Relaxed structures: Zn2AsBr

In Zn2AsBr, every Zn atom was replaced by Mg or Cd. Each began in the structure of Zn2AsBr, and the atoms and the lattice relaxed within its symmetry.

Zn2AsBr (P3m1), unstable to distortion according to a learned potential, relaxed in PBE+D3(BJ) (GPAW):
{"group": "P3m1", "cell": {"a": 4.14, "c": 20.51}, "sites": [["As", "1a", 0, 0, 0.4597], ["As", "1a", 0, 0, 0.7968], ["As", "1c", "2/3", "1/3", 0.3098], ["Br", "1b", "1/3", "2/3", 0.1211], ["Br", "1b", "1/3", "2/3", 0.6243], ["Br", "1c", "2/3", "1/3", 0.9564], ["Zn", "1a", 0, 0, 0.3393], ["Zn", "1a", 0, 0, 0.6813], ["Zn", "1b", "1/3", "2/3", 0.4684], ["Zn", "1b", "1/3", "2/3", 0.9995], ["Zn", "1c", "2/3", "1/3", 0.1966], ["Zn", "1c", "2/3", "1/3", 0.7968]]}

Cd2AsBr (P3m1), unstable to distortion according to a learned potential, relaxed in PBE+D3(BJ) (GPAW):
{"group": "P3m1", "cell": {"a": 4.466, "c": 21.487}, "sites": [["As", "1a", 0, 0, 0.4679], ["As", "1a", 0, 0, 0.7968], ["As", "1c", "2/3", "1/3", 0.3127], ["Br", "1b", "1/3", "2/3", 0.1221], ["Br", "1b", "1/3", "2/3", 0.6215], ["Br", "1c", "2/3", "1/3", 0.9515], ["Cd", "1a", 0, 0, 0.3436], ["Cd", "1a", 0, 0, 0.6772], ["Cd", "1b", "1/3", "2/3", 0.4693], ["Cd", "1b", "1/3", "2/3", 0.9953], ["Cd", "1c", "2/3", "1/3", 0.1959], ["Cd", "1c", "2/3", "1/3", 0.7964]]}
